Relaxed structures: ScAgCr2O8

Hydrostatic pressure was applied to ScAgCr2O8. The atoms and the lattice relaxed at each pressure.

ScAgCr2O8 (I-4m2), at 4 GPa, relaxed in HSE06 (VASP):
{"group": "I-4m2", "cell": {"a": 6.935, "c": 6.026}, "sites": [["Ag", "2a", 0, 0, 0], ["Cr", "2b", 0, 0, 0.5], ["Cr", "2d", 0, 0.5, 0.75], ["O", "8i", 0, 0.1967, 0.3511], ["O", "8i", 0, 0.3215, 0.9263], ["Sc", "2c", 0, 0.5, 0.25]]}

ScAgCr2O8 (I-4m2), at 4 GPa, relaxed in PBEsol (VASP):
{"group": "I-4m2", "cell": {"a": 6.849, "c": 6.028}, "sites": [["Ag", "2a", 0, 0, 0], ["Cr", "2b", 0, 0, 0.5], ["Cr", "2d", 0, 0.5, 0.75], ["O", "8i", 0, 0.1998, 0.3478], ["O", "8i", 0, 0.3169, 0.9292], ["Sc", "2c", 0, 0.5, 0.25]]}

ScAgCr2O8 (I-4m2), at 4 GPa, relaxed in r2SCAN (VASP):
{"group": "I-4m2", "cell": {"a": 6.888, "c": 6.083}, "sites": [["Ag", "2a", 0, 0, 0], ["Cr", "2b", 0, 0, 0.5], ["Cr", "2d", 0, 0.5, 0.75], ["O", "8i", 0, 0.1991, 0.3472], ["O", "8i", 0, 0.3172, 0.9289], ["Sc", "2c", 0, 0.5, 0.25]]}

ScAgCr2O8 (I-4m2), at 8 GPa, relaxed in HSE06 (VASP):
{"group": "I-4m2", "cell": {"a": 6.852, "c": 5.99}, "sites": [["Ag", "2a", 0, 0, 0], ["Cr", "2b", 0, 0, 0.5], ["Cr", "2d", 0, 0.5, 0.75], ["O", "8i", 0, 0.1982, 0.3503], ["O", "8i", 0, 0.3196, 0.9267], ["Sc", "2c", 0, 0.5, 0.25]]}

ScAgCr2O8 (I-4m2), at 8 GPa, relaxed in PBEsol (VASP):
{"group": "I-4m2", "cell": {"a": 6.777, "c": 5.99}, "sites": [["Ag", "2a", 0, 0, 0], ["Cr", "2b", 0, 0, 0.5], ["Cr", "2d", 0, 0.5, 0.75], ["O", "8i", 0, 0.2009, 0.347], ["O", "8i", 0, 0.3153, 0.9299], ["Sc", "2c", 0, 0.5, 0.25]]}

ScAgCr2O8 (I-4m2), at 8 GPa, relaxed in r2SCAN (VASP):
{"group": "I-4m2", "cell": {"a": 6.815, "c": 6.045}, "sites": [["Ag", "2a", 0, 0, 0], ["Cr", "2b", 0, 0, 0.5], ["Cr", "2d", 0, 0.5, 0.75], ["O", "8i", 0, 0.2002, 0.3463], ["O", "8i", 0, 0.3156, 0.9295], ["Sc", "2c", 0, 0.5, 0.25]]}

ScAgCr2O8 (I-4m2), at 12 GPa, relaxed in HSE06 (VASP):
{"group": "I-4m2", "cell": {"a": 6.784, "c": 5.955}, "sites": [["Ag", "2a", 0, 0, 0], ["Cr", "2b", 0, 0, 0.5], ["Cr", "2d", 0, 0.5, 0.75], ["O", "8i", 0, 0.1994, 0.3497], ["O", "8i", 0, 0.318, 0.9273], ["Sc", "2c", 0, 0.5, 0.25]]}

ScAgCr2O8 (I-4m2), at 12 GPa, relaxed in PBEsol (VASP):
{"group": "I-4m2", "cell": {"a": 6.719, "c": 5.954}, "sites": [["Ag", "2a", 0, 0, 0], ["Cr", "2b", 0, 0, 0.5], ["Cr", "2d", 0, 0.5, 0.75], ["O", "8i", 0, 0.2018, 0.3462], ["O", "8i", 0, 0.3141, 0.9306], ["Sc", "2c", 0, 0.5, 0.25]]}

ScAgCr2O8 (I-4m2), at 12 GPa, relaxed in r2SCAN (VASP):
{"group": "I-4m2", "cell": {"a": 6.754, "c": 6.01}, "sites": [["Ag", "2a", 0, 0, 0], ["Cr", "2b", 0, 0, 0.5], ["Cr", "2d", 0, 0.5, 0.75], ["O", "8i", 0, 0.2011, 0.3456], ["O", "8i", 0, 0.3143, 0.9302], ["Sc", "2c", 0, 0.5, 0.25]]}
